Relaxed structures: Al2CoCu

The amount of Mn in Al2CoCu was varied, by putting it in place of one Al atom in cells of 32, 16 and 8 atoms. In each cell the atoms and the lattice relaxed.

Al2CoCu (P4/mmm), relaxed in AM05 (VASP):
{"group": "P4/mmm", "cell": {"a": 2.842, "c": 5.964}, "sites": [["Al", "2g", 0, 0, 0.2348], ["Co", "1c", 0.5, 0.5, 0], ["Cu", "1d", 0.5, 0.5, 0.5]]}

Al2CoCu (P4/mmm), relaxed in r2SCAN (VASP):
{"group": "P4/mmm", "cell": {"a": 2.837, "c": 5.982}, "sites": [["Al", "2g", 0, 0, 0.235], ["Co", "1c", 0.5, 0.5, 0], ["Cu", "1d", 0.5, 0.5, 0.5]]}

Al2CoCu (P4/mmm), relaxed in BLYP (SIESTA):
{"group": "P4/mmm", "cell": {"a": 2.897, "c": 6.139}, "sites": [["Al", "2g", 0, 0, 0.2334], ["Co", "1c", 0.5, 0.5, 0], ["Cu", "1d", 0.5, 0.5, 0.5]]}

Mn substituting for Al in Al2CoCu (P4/mmm), 6.25% Mn, spin-polarized, relaxed in PBEsol (Quantum ESPRESSO):
{"group": "I4mm", "cell": {"a": 8.054, "c": 11.861}, "sites": [["Al", "2a", 0, 0, 0.1188], ["Al", "2a", 0, 0, 0.6159], ["Al", "2a", 0, 0, 0.8829], ["Al", "4b", 0, 0.5, 0.1181], ["Al", "4b", 0, 0.5, 0.3827], ["Al", "8c", 0.247, 0.247, 0.3823], ["Al", "8c", 0.2496, 0.2496, 0.1173], ["Co", "8d", 0, 0.2497, 0.9993], ["Co", "8d", 0, 0.2504, 0.5009], ["Cu", "8d", 0, 0.2492, 0.7505], ["Cu", "8d", 0, 0.2495, 0.2494], ["Mn", "2a", 0, 0, 0.3817]]}

Mn substituting for Al in Al2CoCu (P4/mmm), 12.5% Mn, spin-polarized, relaxed in PBEsol (Quantum ESPRESSO):
{"group": "I4mm", "cell": {"a": 5.709, "c": 11.781}, "sites": [["Al", "2a", 0, 0, 0.1204], ["Al", "2a", 0, 0, 0.6161], ["Al", "2a", 0, 0, 0.8837], ["Al", "4b", 0, 0.5, 0.1173], ["Al", "4b", 0, 0.5, 0.3817], ["Co", "8c", 0.2498, 0.2498, 0.4999], ["Cu", "8c", 0.249, 0.249, 0.7502], ["Mn", "2a", 0, 0, 0.3814]]}

Mn substituting for Al in Al2CoCu (P4/mmm), 25% Mn, spin-polarized, relaxed in PBEsol (Quantum ESPRESSO):
8
Lattice="-2.8428 2.8428 0 -2.8428 -2.8428 0 2.8428 0 5.9223" pbc="T T T"
Co -1.421 -1.421 0.001
Co -1.421 1.421 0.001
Al -2.843 0 1.365
Al 0 0 1.431
Cu -1.421 -1.421 2.961
Cu -1.421 1.421 2.961
Al -2.843 0 4.518
Mn 0 0 4.528

Mn substituting for Al in Al2CoCu (P4/mmm), 25% Mn, spin-polarized, relaxed in AM05 (VASP):
8
Lattice="-2.8461 2.8461 0 -2.8461 -2.8461 0 2.8461 0 5.9176" pbc="T T T"
Co -1.423 -1.423 0
Co -1.423 1.423 0
Al -2.846 0 1.365
Al 0 0 1.428
Cu -1.423 -1.423 2.96
Cu -1.423 1.423 2.96
Al -2.846 0 4.515
Mn 0 0 4.526

Mn substituting for Al in Al2CoCu (P4/mmm), 25% Mn, spin-polarized, relaxed in r2SCAN (VASP) (doubtful):
8
Lattice="-2.9316 2.9316 0 -2.9316 -2.9316 0 2.9316 0 5.7248" pbc="T T T"
Co -1.466 -1.466 0.017
Co -1.466 1.466 0.017
Al -2.932 0 1.326
Al 0 0 1.376
Cu -1.466 -1.466 2.853
Cu -1.466 1.466 2.853
Al -2.932 0 4.373
Mn 0 0 4.359

Mn substituting for Al in Al2CoCu (P4/mmm), 25% Mn, spin-polarized, relaxed in BLYP (SIESTA):
8
Lattice="-2.9139 2.9139 0 -2.9139 -2.9139 0 2.9139 0 6.0854" pbc="T T T"
Co -1.457 -1.457 0.016
Co -1.457 1.457 0.016
Al -2.914 0 1.388
Al 0 0 1.464
Cu -1.457 -1.457 3.031
Cu -1.457 1.457 3.031
Al -2.914 0 4.653
Mn 0 0 4.656
